Relaxed structures: GaN

The crystal structure of GaN was changed from wurtzite to rocksalt, zinc blende or NiAs type. The composition was held, and the atoms and the lattice relaxed within each structure's symmetry.

GaN (P63/mmc), unstable to distortion according to a learned potential, relaxed in PBE (Quantum ESPRESSO):
{"group": "P6_3/mmc", "cell": {"a": 3.006, "c": 5.097}, "sites": [["Ga", "2a", 0, 0, 0], ["N", "2c", "1/3", "2/3", 0.25]]}
